Crystal record: InHf3Bi5 (P6/mmm)

This crystal was modelled from InTi3Bi5 (P6/mmm) by replacing Ti by Hf.

How was it computed?
We optimised the atoms and lattice with plane-wave r2SCAN in VASP, keeping the symmetry. We then ran the hybrid HSE06 (VASP) on the result. For comparison we relaxed it with PBEsol (VASP) and the machine-learned potential PET-OMat-S.

Computing times, on virtual CPUs of a shared AMD EPYC server
Method | k-points | One run
r2SCAN (VASP) | 7×7×4 | not given
r2SCAN (GPAW) | 7×7×4 | 3.9 min on 8 CPUs
PBEsol (VASP) | 7×7×4 | not given
rMS-RPBEl (VASP) | 7×7×4 | not given
HSE06 (VASP) | 6×6×4 | not given
PET-OMat-S | n/a | under 1 s on 1 CPU
One run is the wall time to compute the 9-atom cell from scratch, at fixed geometry with those k-points, plus any analysis of its bands, orbitals and charges, which differs between methods. HSE06 (VASP) takes its exact exchange from every second k-point along each axis.

A machine-learned potential finds that this structure, once disturbed, distorts and gains at least 37 meV per atom. In a related crystal, the density of states at E_F still moved on a denser k-mesh. HSE06 tends to make a metal's bands too wide and its moments too large, so a GGA is often nearer to measurement. The density of states is a broadened average over interpolated bands, and can be 20% or more from the value at the Fermi level itself.

Where are the atoms?
The crystal is hexagonal (P6/mmm). Its primitive cell in fractional coordinates:
a, b, c = 6.027, 6.027, 9.011 Å; α, β, γ = 90°, 90°, 120°
Hf 0.5 0 0
Hf 0.5 0.5 0
Hf 0 0.5 0
In 0 0 0.5
Bi 0 0 0
Bi 0.3333 0.6667 0.2848
Bi 0.6667 0.3333 0.7152
Bi 0.6667 0.3333 0.2848
Bi 0.3333 0.6667 0.7152

What does the calculation predict?
Method | Formation energy (eV/atom) | Volume per atom (Å³) | Density of states at E_F (states/eV per atom)
r2SCAN | −0.044 | 31.49 | 0.63
HSE06 | n/a | n/a | 0.43
PBEsol | −0.034 | 29.90 | 0.65
PET-OMat-S | −0.005 | 31.40 | n/a

It has no band gap in r2SCAN, and the states at the Fermi level are mainly Hf d and Bi p. It has none in HSE06 either.

What is known of its stability?
At 0 K, PET-OMat-S finds it unstable, with imaginary vibration at the zone centre (down to 64i cm⁻¹).